Orthorhombic Sn5GeC4 from first principles

Sn5GeC4 was built from Sn5GeSi4 (Imm2; itself made from Si by substitution) by replacing Si by C.

LDA: plane-wave DFT (GPAW), gave the structure
PET-MAD-S 1.6: machine-learned potential, relaxed for itself

Computing times, on virtual CPUs of a shared server
Method | k-points | One run
LDA (GPAW) | 8×8×8 | 7.5 min on 8 CPUs
r2SCAN (VASP) | 8×8×8 | not given
PET-MAD-S 1.6 | n/a | under 1 s on 1 CPU
One run is the wall time to compute the 10-atom cell from scratch, at fixed geometry with those k-points, plus any analysis of its bands, orbitals and charges, which differs between methods.

The density of states is a broadened average over interpolated bands, and can be 20% or more from the value at the Fermi level itself. The orbitals' densities at the program's own Fermi level add up to more than the LDA density of states. Two such values in three are over 10% too low, and some by half. The formation energy's elemental references include diamond-cubic C.

The crystal is orthorhombic (Imm2). Its primitive cell in POSCAR format:
Sn5GeC4
1.0
0 -3.6085 0
0 0 5.2714
-9.1095 1.8043 2.6357
C Ge Sn
4 1 5
Direct
0.7091 0.5514 0.4182
0.2909 0.9697 0.5818
0.8963 0.3596 0.7927
0.1037 0.1523 0.2073
0 0.3954 0
0.1977 0.3251 0.3954
0.8023 0.7204 0.6046
0.3822 0.1435 0.7645
0.5 0.7245 0
0.6178 0.908 0.2355

Formation energy (eV/atom): LDA gives 0.780, PET-MAD-S 1.6 gives 0.760
Volume per atom (Å³): LDA gives 17.33, PET-MAD-S 1.6 gives 17.88
Bulk modulus (GPa): PET-MAD-S 1.6 gives 106
Density of states at E_F (states/eV per atom): LDA gives 0.08

It has no band gap in LDA.

At 0 K, PET-MAD-S 1.6 finds no imaginary vibration in a supercell of 80 atoms. In LDA it is unstable against its elements.